Al4PbSi (R3m)

This crystal was built from In4PbSi (R3m; itself made from Li2Si by substitution) by replacing In by Al.

How was it computed?
PBEsol: plane-wave DFT (VASP), gave the structure
MACE-MPA-0: machine-learned potential, relaxed for itself

Computing times, on virtual CPUs of a shared server
Method | k-points | One run
PBEsol (VASP) | 10×10×10 | 1.9 min on 1 CPU
r2SCAN+rVV10 (VASP) | 10×10×10 | 6.4 min on 1 CPU
MACE-MPA-0 | n/a | under 1 s on 1 CPU
One run is the wall time to compute the 6-atom cell from scratch, at fixed geometry with those k-points, plus any analysis of its bands, orbitals and charges, which differs between methods.

A machine-learned potential finds that this structure, once disturbed, distorts and gains at least 76 meV per atom. The density of states is a broadened average over interpolated bands, and can be 20% or more from the value at the Fermi level itself.

Where are the atoms?
The crystal is trigonal (R3m). Its primitive cell in extended XYZ format, in Å:
6
Lattice="-4.2868 0 0 2.1434 -3.7125 0 2.1434 1.2375 7.7258" pbc="T T T"
Si 0 0 1.752
Al 2.143 -1.237 7.544
Al -2.143 -1.237 0.994
Al 0 0 4.296
Al 0 -2.475 2.791
Pb 0 -2.475 5.8

What does the calculation predict?
Property | PBEsol | MACE-MPA-0
Formation energy (eV/atom) | 0.260 | 0.251
Volume per atom (Å³) | 20.49 | 21.04
Density of states at E_F (states/eV per atom) | 0.42 | n/a

It has no band gap in PBEsol.

What is known of its stability?
At 0 K, MACE-MPA-0 finds almost no stiffness against one strain. In PBEsol it is unstable against its elements.